Relaxed structures: MgNi4P2

Films of MgNi4P2 with (11-20) faces were cut to different thicknesses. Each has the bulk's composition, and bare surfaces. Indices refer to the conventional cell of the ordered crystal (R-3m). The in-plane lattice was held at the bulk's, and all atoms relaxed.

MgNi4P2 (R-3m), relaxed in PBEsol:
{"group": "R-3m", "cell": {"a": 3.761, "c": 21.266}, "sites": [["Mg", "3a", 0, 0, 0], ["Ni", "6c", 0, 0, 0.1363], ["Ni", "6c", 0, 0, 0.4148], ["P", "6c", 0, 0, 0.2415]]}

MgNi4P2 (R-3m), relaxed in r2SCAN+rVV10:
{"group": "R-3m", "cell": {"a": 3.761, "c": 21.229}, "sites": [["Mg", "3a", 0, 0, 0], ["Ni", "6c", 0, 0, 0.1368], ["Ni", "6c", 0, 0, 0.4156], ["P", "6c", 0, 0, 0.2424]]}

The (11-20) surface of MgNi4P2 (R-3m), 3.8 Å film, relaxed in r2SCAN:
14
Lattice="7.4594 0.0111 0 -1.9105 6.2366 0 0 0 14.8807" pbc="T T F"
Ni 5.46 0.607 6.488
P 1.691 1.609 6.544
P 3.858 4.638 6.544
Ni 0.089 5.641 6.488
Ni 3.752 2.38 6.579
Ni 1.797 3.867 6.579
Mg -0.955 3.118 6.753
Mg 0 0 8.127
Ni 2.752 0.749 8.302
P 4.813 1.52 8.336
P 0.736 4.727 8.336
Ni 2.797 5.499 8.302
Ni 1.044 2.522 8.392
Ni 4.505 3.725 8.392

The (11-20) surface of MgNi4P2 (R-3m), 3.8 Å film, relaxed in PBEsol:
14
Lattice="7.4139 -0.0001 0 -1.9082 6.2291 0 0 0 14.8807" pbc="T T F"
Ni 5.44 0.593 6.486
P 1.67 1.604 6.546
P 3.835 4.625 6.546
Ni 0.065 5.636 6.486
Ni 3.728 2.369 6.581
Ni 1.778 3.86 6.581
Mg -0.954 3.115 6.71
Mg 0 0 8.171
Ni 2.732 0.746 8.3
P 4.789 1.51 8.335
P 0.716 4.719 8.335
Ni 2.774 5.483 8.3
Ni 1.019 2.521 8.395
Ni 4.486 3.708 8.395

The (11-20) surface of MgNi4P2 (R-3m), 3.8 Å film, relaxed in r2SCAN+rVV10:
14
Lattice="7.4023 -0.0036 0 -1.9081 6.229 0 0 0 14.8807" pbc="T T F"
Ni 5.421 0.586 6.481
P 1.656 1.608 6.546
P 3.838 4.617 6.546
Ni 0.073 5.639 6.481
Ni 3.721 2.363 6.579
Ni 1.774 3.862 6.579
Mg -0.954 3.114 6.721
Mg 0 0 8.16
Ni 2.728 0.747 8.301
P 4.792 1.502 8.334
P 0.702 4.723 8.334
Ni 2.766 5.478 8.301
Ni 1.027 2.525 8.4
Ni 4.467 3.701 8.4

The (11-20) surface of MgNi4P2 (R-3m), 5.6 Å film, relaxed in r2SCAN:
21
Lattice="7.4594 0.0111 0 -1.9105 6.2366 0 0 0 16.7614" pbc="T T F"
Mg -0.955 3.118 6.366
P 1.852 1.532 6.496
Ni 3.849 2.558 6.545
Ni 1.7 3.69 6.545
P 3.697 4.716 6.496
Ni 5.074 0.534 6.706
Ni 0.475 5.714 6.706
Mg 0 0 8.381
Ni 3.095 1.104 8.381
P 5.184 1.841 8.381
Ni 0.957 2.31 8.381
Ni 4.592 3.937 8.381
P 0.365 4.407 8.381
Ni 2.454 5.144 8.381
Ni 5.074 0.534 10.055
Ni 0.475 5.714 10.055
Ni 3.849 2.558 10.216
Ni 1.7 3.69 10.216
P 1.852 1.532 10.265
P 3.697 4.716 10.265
Mg -0.955 3.118 10.395

The (11-20) surface of MgNi4P2 (R-3m), 5.6 Å film, relaxed in PBEsol:
21
Lattice="7.4139 -0.0001 0 -1.9082 6.2291 0 0 0 16.7614" pbc="T T F"
Mg -0.954 3.115 6.323
P 1.839 1.525 6.496
P 3.667 4.704 6.496
Ni 3.824 2.55 6.552
Ni 1.681 3.679 6.552
Ni 5.045 0.527 6.708
Ni 0.46 5.702 6.708
Mg 0 0 8.381
Ni 3.072 1.09 8.381
P 5.156 1.843 8.381
Ni 0.931 2.293 8.381
Ni 4.575 3.936 8.381
P 0.349 4.386 8.381
Ni 2.434 5.139 8.381
Ni 5.045 0.527 10.053
Ni 0.46 5.702 10.053
Ni 3.824 2.55 10.209
Ni 1.681 3.679 10.209
P 1.839 1.525 10.265
P 3.667 4.704 10.265
Mg -0.954 3.115 10.438

The (11-20) surface of MgNi4P2 (R-3m), 5.6 Å film, relaxed in r2SCAN+rVV10:
21
Lattice="7.4023 -0.0036 0 -1.9081 6.229 0 0 0 16.7614" pbc="T T F"
Mg -0.954 3.114 6.324
P 1.819 1.526 6.498
Ni 3.818 2.546 6.55
Ni 1.676 3.68 6.55
P 3.675 4.7 6.498
Ni 5.021 0.514 6.709
Ni 0.473 5.711 6.709
Mg 0 0 8.381
Ni 3.068 1.107 8.381
P 5.172 1.825 8.381
Ni 0.922 2.309 8.381
Ni 4.572 3.917 8.381
P 0.322 4.401 8.381
Ni 2.427 5.119 8.381
Ni 5.021 0.514 10.052
Ni 0.473 5.711 10.052
Ni 3.818 2.546 10.212
Ni 1.676 3.68 10.212
P 1.819 1.526 10.263
P 3.675 4.7 10.263
Mg -0.954 3.114 10.438

The (11-20) surface of MgNi4P2 (R-3m), 7.5 Å film, relaxed in r2SCAN:
28
Lattice="7.4594 0.0111 0 -1.9105 6.2366 0 0 0 18.642" pbc="T T F"
Mg -0.955 3.118 6.393
Ni 5.03 0.276 6.46
Ni 0.519 5.972 6.46
P 1.559 1.744 6.575
P 3.99 4.504 6.575
Ni 3.73 2.343 6.739
Ni 1.819 3.905 6.739
Mg 0 0 7.773
P 4.922 1.389 8.319
P 0.627 4.859 8.319
Ni 2.608 0.958 8.491
Ni 0.555 2.566 8.528
Ni 4.994 3.682 8.528
Ni 2.941 5.289 8.491
Ni 5.949 0.563 10.114
Ni -0.4 5.684 10.114
Ni 3.897 2.171 10.151
Ni 1.652 4.077 10.151
P 1.582 1.741 10.323
P 3.967 4.507 10.323
Mg -0.955 3.118 10.869
Ni 2.774 0.787 11.903
Ni 2.775 5.461 11.903
P 4.945 1.385 12.067
P 0.604 4.862 12.067
Mg 0 0 12.249
Ni 1.475 2.853 12.182
Ni 4.074 3.394 12.182

The (11-20) surface of MgNi4P2 (R-3m), 7.5 Å film, relaxed in PBEsol:
28
Lattice="7.4139 -0.0001 0 -1.9082 6.2291 0 0 0 18.642" pbc="T T F"
Mg -0.954 3.115 6.355
Ni 4.99 0.255 6.463
Ni 0.516 5.974 6.463
P 1.554 1.744 6.599
P 3.952 4.485 6.599
Ni 3.713 2.335 6.764
Ni 1.793 3.894 6.764
Mg 0 0 7.769
P 4.902 1.364 8.332
P 0.603 4.865 8.332
Ni 2.569 0.96 8.503
Ni 0.462 2.564 8.538
Ni 5.044 3.665 8.538
Ni 2.937 5.269 8.503
Ni 5.998 0.551 10.104
Ni 3.891 2.155 10.139
Ni 1.615 4.074 10.139
Ni -0.492 5.678 10.104
P 1.557 1.75 10.31
P 3.948 4.479 10.31
Mg -0.954 3.115 10.873
Ni 2.747 0.78 11.878
Ni 2.759 5.449 11.878
P 4.906 1.371 12.043
P 0.6 4.858 12.043
Ni 1.47 2.86 12.179
Ni 4.036 3.369 12.179
Mg 0 0 12.287

The (11-20) surface of MgNi4P2 (R-3m), 9.4 Å film, relaxed in r2SCAN:
35
Lattice="7.4594 0.0111 0 -1.9105 6.2366 0 0 0 20.5227" pbc="T T F"
P 1.514 1.757 6.336
P 4.035 4.49 6.336
Ni 5.02 0.225 6.534
Ni 0.529 6.023 6.534
Ni 3.654 2.257 6.606
Mg -0.955 3.118 6.582
Ni 1.895 3.991 6.606
Mg 0 0 8.017
P 4.953 1.479 8.328
P 0.596 4.769 8.328
Ni 1.04 2.565 8.358
Ni 4.509 3.683 8.358
Ni 2.824 0.885 8.572
Ni 2.725 5.363 8.572
Ni 5.637 0.609 10.261
P 1.55 1.617 10.261
Ni 3.816 2.337 10.261
Mg -0.955 3.118 10.261
Ni 1.733 3.911 10.261
P 3.999 4.631 10.261
Ni -0.088 5.638 10.261
Ni 2.824 0.885 11.95
Ni 2.725 5.363 11.95
P 4.953 1.479 12.195
Ni 1.04 2.565 12.165
Ni 4.509 3.683 12.165
P 0.596 4.769 12.195
Mg 0 0 12.506
Ni 3.654 2.257 13.916
Mg -0.955 3.118 13.941
Ni 1.895 3.991 13.916
Ni 5.02 0.225 13.989
Ni 0.529 6.023 13.989
P 1.514 1.757 14.187
P 4.035 4.49 14.187

The (11-20) surface of MgNi4P2 (R-3m), 9.4 Å film, relaxed in PBEsol:
35
Lattice="7.4139 -0.0001 0 -1.9082 6.2291 0 0 0 20.5227" pbc="T T F"
P 1.565 1.706 6.416
P 3.941 4.523 6.416
Ni 5.02 0.291 6.518
Mg -0.954 3.115 6.545
Ni 0.486 5.938 6.518
Ni 3.671 2.296 6.616
Ni 1.835 3.933 6.616
Mg 0 0 8.072
P 4.918 1.476 8.341
P 0.588 4.753 8.341
Ni 0.967 2.546 8.386
Ni 4.538 3.683 8.386
Ni 2.785 0.888 8.529
Ni 2.72 5.341 8.529
Ni 5.586 0.59 10.261
P 1.553 1.609 10.261
Ni 3.777 2.318 10.261
Mg -0.954 3.115 10.261
Ni 1.728 3.911 10.261
P 3.952 4.62 10.261
Ni -0.08 5.639 10.261
Ni 2.785 0.888 11.994
Ni 2.72 5.341 11.994
Ni 0.967 2.546 12.137
Ni 4.538 3.683 12.137
P 4.918 1.476 12.182
P 0.588 4.753 12.182
Mg 0 0 12.451
Ni 3.671 2.296 13.907
Ni 1.835 3.933 13.907
Ni 5.02 0.291 14.005
Mg -0.954 3.115 13.978
Ni 0.486 5.938 14.005
P 1.565 1.706 14.107
P 3.941 4.523 14.107

The (11-20) surface of MgNi4P2 (R-3m), 9.4 Å film, relaxed in r2SCAN+rVV10:
35
Lattice="7.4023 -0.0036 0 -1.9081 6.229 0 0 0 20.5227" pbc="T T F"
P 1.478 1.758 6.319
P 4.016 4.468 6.319
Ni 4.978 0.201 6.546
Ni 0.517 6.024 6.546
Ni 3.614 2.234 6.619
Mg -0.954 3.114 6.555
Ni 1.88 3.991 6.619
Mg 0 0 8.001
P 4.92 1.467 8.337
P 0.575 4.758 8.337
Ni 1.037 2.558 8.354
Ni 4.457 3.668 8.354
Ni 2.795 0.865 8.598
Ni 2.699 5.36 8.598
Ni 5.654 0.61 10.261
P 1.502 1.606 10.261
Ni 3.792 2.323 10.261
Mg -0.954 3.114 10.261
Ni 1.703 3.902 10.261
P 3.992 4.619 10.261
Ni -0.16 5.616 10.261
Ni 2.795 0.865 11.925
Ni 2.699 5.36 11.925
P 4.92 1.467 12.186
Ni 1.037 2.558 12.168
Ni 4.457 3.668 12.168
P 0.575 4.758 12.186
Mg 0 0 12.521
Ni 3.614 2.234 13.903
Ni 1.88 3.991 13.903
Ni 4.978 0.201 13.977
Mg -0.954 3.114 13.968
Ni 0.517 6.024 13.977
P 1.478 1.758 14.204
P 4.016 4.468 14.204
